Relaxed structures: CoPt2Ni

Films of CoPt2Ni with (110) faces were cut to different thicknesses. Each has the bulk's composition, and bare surfaces. Indices refer to the conventional cell of the ordered crystal (Pmmm). On the tetragonal axes of the simpler crystal in which Co and Ni aren't told apart, (110) is of the type {101}. The in-plane lattice was held at the bulk's, and all atoms relaxed.

The (110) surface of CoPt2Ni (Pmmm), 4.3 Å film, spin-polarized, relaxed in PBEsol (VASP):
8
Lattice="5.3356 0 0 0 4.4958 0 0 0 15.1466" pbc="T T F"
Pt 1.337 0.703 6.491
Pt 3.998 0.703 6.491
Ni 0 2.905 6.552
Co 2.668 2.898 6.6
Co 2.668 1.352 8.546
Ni 0 1.345 8.594
Pt 1.337 3.547 8.656
Pt 3.998 3.547 8.656

The (110) surface of CoPt2Ni (Pmmm), 6.4 Å film, spin-polarized, relaxed in PBEsol (VASP):
12
Lattice="5.3356 0 0 0 4.4958 0 0 0 17.2932" pbc="T T F"
Pt 1.334 0.692 6.516
Pt 4.001 0.692 6.516
Ni 0 2.892 6.531
Co 2.668 2.886 6.582
Ni 0 1.334 8.647
Co 2.668 1.334 8.647
Pt 1.331 3.582 8.647
Pt 4.005 3.582 8.647
Co 2.668 4.278 10.711
Pt 1.334 1.977 10.778
Pt 4.001 1.977 10.778
Ni 0 4.273 10.763

The (110) surface of CoPt2Ni (Pmmm), 8.6 Å film, spin-polarized, relaxed in PBEsol (VASP):
16
Lattice="5.3356 0 0 0 4.4958 0 0 0 19.4398" pbc="T T F"
Pt 1.332 0.644 6.5
Pt 4.003 0.644 6.5
Ni 0 2.849 6.557
Co 2.668 2.852 6.601
Ni 0 1.323 8.633
Co 2.668 1.338 8.6
Pt 1.337 3.582 8.671
Pt 3.999 3.582 8.671
Pt 1.337 2.003 10.769
Pt 3.999 2.003 10.769
Co 2.668 4.246 10.84
Ni 0 4.261 10.806
Co 2.668 2.732 12.839
Pt 1.332 0.445 12.94
Pt 4.003 0.445 12.94
Ni 0 2.735 12.883
